Relaxed structures: Ag2ZnSiS2Se2

In Ag2ZnSiS2Se2, a fraction x of the Se atoms was replaced by Te. Every composition used one cell of 8 atoms with 2 of these sites, and the atoms and the lattice relaxed.

Ag2ZnSiS2Se2 (Fmm2), relaxed in BEEF-vdW (VASP):
{"group": "Fmm2", "cell": {"a": 7.651, "b": 7.902, "c": 12.487}, "sites": [["Ag", "8b", 0.25, 0.25, 0.4992], ["S", "8d", 0.2292, 0, 0.6324], ["Se", "8c", 0, 0.2337, 0.8456], ["Si", "4a", 0, 0, 0.7342], ["Zn", "4a", 0, 0, 0.2357]]}

Ag2ZnSiS2Se2 (Fmm2), relaxed in LDA (CP2K):
{"group": "Fmm2", "cell": {"a": 7.448, "b": 7.715, "c": 11.831}, "sites": [["Ag", "8b", 0.25, 0.25, 0.0004], ["S", "8d", 0.2334, 0, 0.6282], ["Se", "8c", 0, 0.2377, 0.8491], ["Si", "4a", 0, 0, 0.735], ["Zn", "4a", 0, 0, 0.2342]]}

Ag2ZnSiS2TeSe (Cm), relaxed in BEEF-vdW (VASP):
{"group": "Cm", "cell": {"a": 8.176, "b": 7.755, "c": 7.498, "beta": 122.81}, "sites": [["Ag", "4b", 0.2562, 0.2711, 0.009], ["S", "4b", 0.1302, 0.2717, 0.2593], ["Se", "2a", 0.1021, 0.5, 0.6753], ["Si", "2a", 0.2217, 0.5, 0.4594], ["Te", "2a", 0.0907, 0, 0.7108], ["Zn", "2a", 0.2373, 0, 0.4669]]}

Ag2ZnSiS2TeSe (Cm), relaxed in LDA (CP2K):
{"group": "Cm", "cell": {"a": 7.978, "b": 7.499, "c": 7.177, "beta": 123.49}, "sites": [["Ag", "4b", 0.2617, 0.2841, 0.0141], ["S", "4b", 0.127, 0.2669, 0.2499], ["Se", "2a", 0.096, 0.5, 0.6761], ["Si", "2a", 0.2235, 0.5, 0.4619], ["Te", "2a", 0.0979, 0, 0.7221], ["Zn", "2a", 0.2296, 0, 0.461]]}
